Relaxed structures: HfZrSe2Te2

The amount of Sb in HfZrSe2Te2 was varied, by putting it in place of one Te atom in cells of 24 and 12 atoms. In each cell the atoms and the lattice relaxed.

HfZrSe2Te2 (P2/m), relaxed in rev-vdW-DF2 (CP2K):
{"group": "P2/m", "cell": {"a": 6.635, "b": 3.831, "c": 6.692, "beta": 92.57}, "sites": [["Hf", "1a", 0, 0, 0], ["Se", "2n", 0.2319, 0.5, 0.1751], ["Te", "2m", 0.2824, 0, 0.6829], ["Zr", "1f", 0, 0.5, 0.5]]}

Sb substituting for Te in HfZrSe2Te2 (P2/m), 12.5% Sb, relaxed in PBE+D3(BJ) (VASP):
24
Lattice="-6.3161 0 6.5254 6.4613 0 6.667 6.3887 7.4516 0.0708" pbc="T T T"
Se 4.845 5.585 1.182
Te 1.914 0 2.132
Te 1.905 3.716 2.157
Zr 0.044 1.848 3.306
Zr 6.433 5.604 3.376
Sb -1.885 0 4.436
Te 4.553 3.756 4.524
Se 1.63 1.869 5.49
Se 1.62 5.6 5.474
Se 8.019 5.583 5.561
Hf 0.07 0 6.572
Hf 0.081 3.731 6.6
Hf 6.452 0 6.671
Hf 6.47 3.721 6.67
Se -1.466 1.866 7.706
Se 4.918 1.866 7.778
Se 4.923 5.586 7.776
Te 1.986 0 8.768
Te 1.978 3.735 8.753
Zr 0.101 1.863 9.891
Zr 6.49 5.588 9.962
Te -1.767 0 11.043
Te 4.626 3.696 11.12
Se 1.692 1.852 12.07

Sb substituting for Te in HfZrSe2Te2 (P2/m), 12.5% Sb, relaxed in rev-vdW-DF2 (CP2K):
24
Lattice="-6.4901 0 6.5888 6.7274 0 6.8171 6.6087 7.6049 0.1141" pbc="T T T"
Se 5.089 5.7 1.246
Te 1.926 0 2.154
Te 1.916 3.793 2.182
Zr 0.063 1.879 3.364
Zr 6.672 5.726 3.478
Sb -1.841 0 4.522
Te 4.81 3.83 4.65
Se 1.656 1.911 5.575
Se 1.637 5.709 5.561
Se 8.265 5.694 5.689
Hf 0.116 0 6.673
Hf 0.125 3.806 6.707
Hf 6.719 0 6.822
Hf 6.734 3.799 6.821
Se -1.398 1.904 7.838
Se 5.208 1.905 7.949
Se 5.21 5.7 7.952
Te 2.038 0 8.889
Te 2.035 3.812 8.884
Zr 0.173 1.902 10.048
Zr 6.782 5.703 10.162
Te -1.683 0 11.231
Te 4.928 3.775 11.353
Se 1.756 1.896 12.264

Sb substituting for Te in HfZrSe2Te2 (P2/m), 25% Sb, relaxed in PBE+D3(BJ) (VASP):
12
Lattice="-6.3574 3.7088 -0.0538 6.3574 3.7088 0.0538 -0.055 3.7088 -6.5849" pbc="T T T"
Hf -0.06 3.709 -6.575
Se -1.602 5.572 -5.486
Se -1.602 9.263 -5.486
Te 1.847 3.709 -4.438
Te 1.856 7.418 -4.41
Zr -0.028 1.862 -3.288
Zr -0.028 5.556 -3.288
Sb -1.953 3.709 -2.155
Te -1.913 7.418 -2.14
Se 1.569 1.834 -1.112
Se 1.569 5.583 -1.112
Hf 0.015 3.709 -0.019

Sb substituting for Te in HfZrSe2Te2 (P2/m), 25% Sb, relaxed in rev-vdW-DF2 (CP2K):
12
Lattice="-6.5745 3.7872 -0.0994 6.5745 3.7872 0.0994 -0.1031 3.7872 -6.7018" pbc="T T T"
Hf -0.108 3.787 -6.694
Se -1.625 5.687 -5.576
Se -1.625 9.461 -5.576
Te 1.812 3.787 -4.53
Te 1.816 7.574 -4.507
Zr -0.052 1.905 -3.345
Zr -0.052 5.67 -3.345
Sb -1.956 3.787 -2.185
Te -1.923 7.574 -2.166
Se 1.541 1.876 -1.134
Se 1.541 5.698 -1.134
Hf 0.013 3.787 -0.018
